Relaxed structures: TaNbO5

Biaxial strain was applied to TaNbO5 in the (001) plane. Positive strain is tensile. Indices refer to the conventional cell of the ordered crystal (P2/m). The atoms and the rest of the lattice relaxed, so that the only stress is the imposed one.

TaNbO5 (P2/m), unstable to distortion according to a learned potential, relaxed in PBEsol (VASP):
{"group": "P2/m", "cell": {"a": 6.796, "b": 3.855, "c": 7.677, "beta": 106.53}, "sites": [["Nb", "2m", 0.2124, 0, 0.1769], ["O", "2m", 0.1252, 0, 0.4058], ["O", "2m", 0.1354, 0, 0.91], ["O", "2m", 0.499, 0, 0.2513], ["O", "2n", 0.194, 0.5, 0.1777], ["O", "2n", 0.2092, 0.5, 0.675], ["Ta", "2m", 0.2039, 0, 0.6771]]}

TaNbO5 (P2/m), -1.5% biaxial strain in the (001) plane, relaxed in PBEsol (VASP):
{"group": "P2/m", "cell": {"a": 6.688, "b": 3.798, "c": 7.713, "beta": 103.73}, "sites": [["Nb", "2m", 0.2126, 0, 0.1715], ["O", "2m", 0.1215, 0, 0.3975], ["O", "2m", 0.1395, 0, 0.9037], ["O", "2m", 0.4971, 0, 0.2452], ["O", "2n", 0.1838, 0.5, 0.1586], ["O", "2n", 0.2196, 0.5, 0.6476], ["Ta", "2m", 0.2032, 0, 0.6724]]}

TaNbO5 (P2/m), -0.75% biaxial strain in the (001) plane, relaxed in PBEsol (VASP):
{"group": "P2/m", "cell": {"a": 6.742, "b": 3.826, "c": 7.693, "beta": 105.05}, "sites": [["Nb", "2m", 0.2126, 0, 0.1746], ["O", "2m", 0.1235, 0, 0.4013], ["O", "2m", 0.1377, 0, 0.9067], ["O", "2m", 0.4981, 0, 0.2485], ["O", "2n", 0.1885, 0.5, 0.1668], ["O", "2n", 0.2135, 0.5, 0.6593], ["Ta", "2m", 0.2033, 0, 0.675]]}

TaNbO5 (P2/m), +0.75% biaxial strain in the (001) plane, relaxed in PBEsol (VASP):
{"group": "P2/m", "cell": {"a": 6.846, "b": 3.884, "c": 7.655, "beta": 107.36}, "sites": [["Nb", "2m", 0.2127, 0, 0.179], ["O", "2m", 0.1253, 0, 0.4079], ["O", "2m", 0.133, 0, 0.9115], ["O", "2m", 0.4997, 0, 0.2519], ["O", "2n", 0.1994, 0.5, 0.183], ["O", "2n", 0.2079, 0.5, 0.6818], ["Ta", "2m", 0.2051, 0, 0.6791]]}

TaNbO5 (P2/m), +1.5% biaxial strain in the (001) plane, relaxed in PBEsol (VASP):
{"group": "P2/m", "cell": {"a": 6.898, "b": 3.913, "c": 7.632, "beta": 108.03}, "sites": [["Nb", "2m", 0.2136, 0, 0.1814], ["O", "2m", 0.1243, 0, 0.4089], ["O", "2m", 0.1319, 0, 0.9128], ["O", "2m", 0.4998, 0, 0.7478], ["O", "2n", 0.2034, 0.5, 0.1869], ["O", "2n", 0.2085, 0.5, 0.6859], ["Ta", "2m", 0.2062, 0, 0.6813]]}

TaNbO5 (P2/m), +1.5% biaxial strain in the (001) plane, other dimensions held, relaxed in PBEsol (VASP):
{"group": "P2/m", "cell": {"a": 6.898, "b": 3.913, "c": 7.687, "beta": 106.77}, "sites": [["Nb", "2m", 0.2145, 0, 0.1783], ["O", "2m", 0.1238, 0, 0.4061], ["O", "2m", 0.1336, 0, 0.9107], ["O", "2m", 0.5, 0, 0.7484], ["O", "2n", 0.2017, 0.5, 0.1806], ["O", "2n", 0.2084, 0.5, 0.6784], ["Ta", "2m", 0.2052, 0, 0.6782]]}
